Relaxed structures: CdGa2Se4

In CdGa2Se4, one Ga atom in 10 (site 1 of 2) was replaced by Zn, Ge or Hg. All runs used one cell of 35 atoms, in which the atoms and the lattice relaxed.

Zn substituting for Ga (site 1 of 2) in CdGa2Se4 (I-4), 1 in 10, relaxed in r2SCAN (VASP):
{"group": "I-4", "cell": {"a": 12.945, "c": 10.874}, "sites": [["Cd", "2a", 0, 0, 0], ["Cd", "8g", 0.0981, 0.3008, 0.4999], ["Ga", "2b", 0, 0, 0.5], ["Ga", "8g", 0.1009, 0.8011, 0.7502], ["Ga", "8g", 0.1022, 0.301, 0.9989], ["Se", "8g", 0.0381, 0.6514, 0.8616], ["Se", "8g", 0.0497, 0.1379, 0.6383], ["Se", "8g", 0.05, 0.1624, 0.1363], ["Se", "8g", 0.0628, 0.6507, 0.3647], ["Se", "8g", 0.24, 0.2482, 0.8604], ["Zn", "2c", 0, 0.5, 0.25]]}

Zn substituting for Ga (site 1 of 2) in CdGa2Se4 (I-4), 1 in 10, relaxed in PBEsol (GPAW):
{"group": "I-4", "cell": {"a": 12.716, "c": 10.878}, "sites": [["Cd", "2a", 0, 0, 0], ["Cd", "8g", 0.0982, 0.3005, 0.4993], ["Ga", "2b", 0, 0, 0.5], ["Ga", "8g", 0.1005, 0.8007, 0.7502], ["Ga", "8g", 0.1023, 0.3015, 0.9998], ["Se", "8g", 0.038, 0.6456, 0.8599], ["Se", "8g", 0.0446, 0.1624, 0.1389], ["Se", "8g", 0.0557, 0.138, 0.6406], ["Se", "8g", 0.0623, 0.6556, 0.3607], ["Se", "8g", 0.2394, 0.2431, 0.8584], ["Zn", "2c", 0, 0.5, 0.25]]}

Ge substituting for Ga (site 1 of 2) in CdGa2Se4 (I-4), 1 in 10, spin-polarized, relaxed in r2SCAN (VASP):
{"group": "I-4", "cell": {"a": 12.995, "c": 10.897}, "sites": [["Cd", "2a", 0, 0, 0], ["Cd", "8g", 0.1006, 0.2996, 0.5029], ["Ga", "2b", 0, 0, 0.5], ["Ga", "8g", 0.1006, 0.8012, 0.7504], ["Ga", "8g", 0.1024, 0.2982, 0.9963], ["Ge", "2c", 0, 0.5, 0.25], ["Se", "8g", 0.0378, 0.6519, 0.8615], ["Se", "8g", 0.0489, 0.1374, 0.6388], ["Se", "8g", 0.0507, 0.1623, 0.1357], ["Se", "8g", 0.0646, 0.656, 0.3685], ["Se", "8g", 0.2406, 0.2486, 0.8593]]}

Ge substituting for Ga (site 1 of 2) in CdGa2Se4 (I-4), 1 in 10, spin-polarized, relaxed in PBEsol (GPAW):
{"group": "I-4", "cell": {"a": 12.784, "c": 10.899}, "sites": [["Cd", "2a", 0, 0, 0], ["Cd", "8g", 0.1005, 0.2996, 0.5019], ["Ga", "2b", 0, 0, 0.5], ["Ga", "8g", 0.1001, 0.8009, 0.7503], ["Ga", "8g", 0.1022, 0.2983, 0.997], ["Ge", "2c", 0, 0.5, 0.25], ["Se", "8g", 0.0379, 0.6464, 0.8599], ["Se", "8g", 0.0457, 0.1622, 0.1383], ["Se", "8g", 0.0547, 0.1375, 0.6408], ["Se", "8g", 0.0642, 0.6606, 0.3649], ["Se", "8g", 0.2403, 0.2439, 0.8574]]}

Hg substituting for Ga (site 1 of 2) in CdGa2Se4 (I-4), 1 in 10, relaxed in r2SCAN (VASP):
{"group": "I-4", "cell": {"a": 12.95, "c": 10.96}, "sites": [["Cd", "2a", 0, 0, 0], ["Cd", "8g", 0.0996, 0.3004, 0.5043], ["Ga", "2b", 0, 0, 0.5], ["Ga", "8g", 0.1021, 0.8026, 0.7509], ["Ga", "8g", 0.104, 0.2988, 0.9945], ["Hg", "2c", 0, 0.5, 0.25], ["Se", "8g", 0.0375, 0.6528, 0.8602], ["Se", "8g", 0.0488, 0.1367, 0.6397], ["Se", "8g", 0.0496, 0.1633, 0.1342], ["Se", "8g", 0.067, 0.6632, 0.3739], ["Se", "8g", 0.2425, 0.2458, 0.858]]}

Hg substituting for Ga (site 1 of 2) in CdGa2Se4 (I-4), 1 in 10, relaxed in PBEsol (GPAW):
{"group": "I-4", "cell": {"a": 12.731, "c": 10.947}, "sites": [["Cd", "2a", 0, 0, 0], ["Cd", "8g", 0.0996, 0.3002, 0.5028], ["Ga", "2b", 0, 0, 0.5], ["Ga", "8g", 0.1015, 0.8022, 0.7507], ["Ga", "8g", 0.1041, 0.2994, 0.9957], ["Hg", "2c", 0, 0.5, 0.25], ["Se", "8g", 0.0376, 0.647, 0.8589], ["Se", "8g", 0.0444, 0.1633, 0.1368], ["Se", "8g", 0.0549, 0.1369, 0.6417], ["Se", "8g", 0.0666, 0.6681, 0.3695], ["Se", "8g", 0.2409, 0.7582, 0.144]]}
